Relaxed structures: K2AgF4

In K2AgF4, every Ag atom was replaced by Cu or Au. Each began in the structure of K2AgF4, and the atoms and the lattice relaxed within its symmetry.

K2CuF4 (C2/m), spin-polarized, unstable to distortion according to a learned potential, relaxed in PBE:
{"group": "C2/m", "cell": {"a": 11.445, "b": 3.424, "c": 6.47, "beta": 118.78}, "sites": [["Cu", "2a", 0, 0, 0], ["F", "4i", 0.035, 0, 0.3157], ["F", "4i", 0.1407, 0.5, 0.0808], ["K", "4i", 0.1606, 0.5, 0.6842]]}

K2CuF4 (C2/m), held on the lattice of K2AgF4, spin-polarized, relaxed in PBE:
{"group": "C2/m", "cell": {"a": 12.051, "b": 3.581, "c": 6.69, "beta": 119.97}, "sites": [["Cu", "2a", 0, 0, 0], ["F", "4i", 0.024, 0, 0.3007], ["F", "4i", 0.1405, 0.5, 0.0898], ["K", "4i", 0.1592, 0.5, 0.6929]]}
